Relaxed structures: Ca2CdO3

In Ca2CdO3, every O atom was replaced by S or Se. Each began in the structure of Ca2CdO3, and the atoms and the lattice relaxed within its symmetry.

Ca2CdO3 (Immm), relaxed in vdW-DF3-opt2 (Quantum ESPRESSO):
{"group": "Immm", "cell": {"a": 3.236, "b": 4.101, "c": 12.994}, "sites": [["Ca", "4i", 0, 0, 0.3429], ["Cd", "2a", 0, 0, 0], ["O", "2d", 0, 0.5, 0], ["O", "4i", 0, 0, 0.1724]]}

Ca2CdO3 (Immm), relaxed in r2SCAN+D3(BJ)-ATM (our DFT code):
{"group": "Immm", "cell": {"a": 3.223, "b": 4.069, "c": 12.959}, "sites": [["Ca", "4i", 0, 0, 0.3427], ["Cd", "2a", 0, 0, 0], ["O", "2d", 0, 0.5, 0], ["O", "4i", 0, 0, 0.1716]]}

Ca2CdO3 (Immm), relaxed in LDA (CP2K):
{"group": "Immm", "cell": {"a": 3.182, "b": 4.067, "c": 12.774}, "sites": [["Ca", "4i", 0, 0, 0.3436], ["Cd", "2a", 0, 0, 0], ["O", "2d", 0, 0.5, 0], ["O", "4i", 0, 0, 0.172]]}

Ca2CdS3 (Immm), unstable to distortion according to a learned potential, relaxed in PBEsol (our DFT code):
{"group": "Immm", "cell": {"a": 3.739, "b": 4.801, "c": 15.218}, "sites": [["Ca", "4i", 0, 0, 0.3476], ["Cd", "2a", 0, 0, 0], ["S", "2d", 0, 0.5, 0], ["S", "4i", 0, 0, 0.1685]]}

Ca2CdS3 (Immm), unstable to distortion according to a learned potential, relaxed in vdW-DF3-opt2 (Quantum ESPRESSO):
{"group": "Immm", "cell": {"a": 3.741, "b": 4.831, "c": 15.344}, "sites": [["Ca", "4i", 0, 0, 0.3476], ["Cd", "2a", 0, 0, 0], ["S", "2d", 0, 0.5, 0], ["S", "4i", 0, 0, 0.169]]}

Ca2CdS3 (Immm), unstable to distortion according to a learned potential, relaxed in r2SCAN+D3(BJ)-ATM (our DFT code):
{"group": "Immm", "cell": {"a": 3.757, "b": 4.809, "c": 15.372}, "sites": [["Ca", "4i", 0, 0, 0.347], ["Cd", "2a", 0, 0, 0], ["S", "2d", 0, 0.5, 0], ["S", "4i", 0, 0, 0.1683]]}

Ca2CdSe3 (Immm), unstable to distortion according to a learned potential, relaxed in PBEsol (our DFT code):
{"group": "Immm", "cell": {"a": 3.89, "b": 5.038, "c": 15.853}, "sites": [["Ca", "4i", 0, 0, 0.3487], ["Cd", "2a", 0, 0, 0], ["Se", "2d", 0, 0.5, 0], ["Se", "4i", 0, 0, 0.1684]]}

Ca2CdSe3 (Immm), unstable to distortion according to a learned potential, relaxed in vdW-DF3-opt2 (Quantum ESPRESSO):
{"group": "Immm", "cell": {"a": 3.898, "b": 5.071, "c": 16.0}, "sites": [["Ca", "4i", 0, 0, 0.3487], ["Cd", "2a", 0, 0, 0], ["Se", "2d", 0, 0.5, 0], ["Se", "4i", 0, 0, 0.169]]}

Ca2CdSe3 (Immm), unstable to distortion according to a learned potential, relaxed in r2SCAN+D3(BJ)-ATM (our DFT code):
{"group": "Immm", "cell": {"a": 3.91, "b": 5.043, "c": 16.003}, "sites": [["Ca", "4i", 0, 0, 0.348], ["Cd", "2a", 0, 0, 0], ["Se", "2d", 0, 0.5, 0], ["Se", "4i", 0, 0, 0.1683]]}

Ca2CdSe3 (Immm), unstable to distortion according to a learned potential, relaxed in LDA (CP2K):
{"group": "Immm", "cell": {"a": 3.855, "b": 5.009, "c": 15.726}, "sites": [["Ca", "4i", 0, 0, 0.3489], ["Cd", "2a", 0, 0, 0], ["Se", "2d", 0, 0.5, 0], ["Se", "4i", 0, 0, 0.1689]]}
